Trigonal NbVRu3Pb2 from first principles

NbVRu3Pb2 was built from V2Ru3Ge2 (R3m) by making a 1 + 1 superlattice of V and Nb (0001) planes (on the ordered crystal's own axes), then replacing Ge by Pb.

Structure relaxed by r2SCAN in the program VASP. Also run on that structure: the hybrid HSE06 (VASP). Relaxed separately: PBEsol (GPAW) and the machine-learned potential PET-OMAD-S.

Computing times, on virtual CPUs of a shared Intel Xeon server
Method | k-points | One run
r2SCAN (VASP) | 11×11×11 | not given
r2SCAN (GPAW) | 11×11×11 | 22 min on 8 CPUs
PBEsol (GPAW) | 11×11×11 | 3.8 min on 8 CPUs
TPSS (VASP) | 11×11×11 | not given
mBEEF (VASP) | 11×11×11 | not given
HSE06 (VASP) | 6×6×6 | not given
PET-OMAD-S | n/a | under 1 s on 1 CPU
One run is the wall time to compute the 7-atom cell from scratch, at fixed geometry with those k-points, plus any analysis of its bands, orbitals and charges, which differs between methods.

Spin-orbit coupling is left out of the properties listed below, though the crystal holds Pb. The density of states is a broadened average over interpolated bands, and can be 20% or more from the value at the Fermi level itself.

Band gap (eV): r2SCAN gives 0.13, HSE06 gives 0.75, PBEsol gives 0.00
Formation energy (eV/atom): r2SCAN gives 0.039, PBEsol gives 0.109, PET-OMAD-S gives 0.145
Volume per atom (Å³): r2SCAN gives 17.62, PBEsol gives 17.23, PET-OMAD-S gives 17.27
Bulk modulus (GPa): PET-OMAD-S gives 183
Density of states at E_F (states/eV per atom): PBEsol gives 0.16

At 0 K, PET-OMAD-S finds no imaginary vibration in a supercell of 28 atoms. In r2SCAN it is unstable against its elements.

The crystal is trigonal (R3m). Its primitive cell in POSCAR format:
NbVRu3Pb2
1.0
4.4464 0 0
-2.2232 3.8507 0
2.2232 1.2836 7.2025
Nb V Pb Ru
1 1 2 3
Direct
0.9947 0.9974 0.0079
0.9853 0.4926 0.5221
0.5036 0.2518 0.2446
0.4809 0.7404 0.7787
0.2464 0.1232 0.6304
0.2308 0.6154 0.1538
0.7365 0.8682 0.3953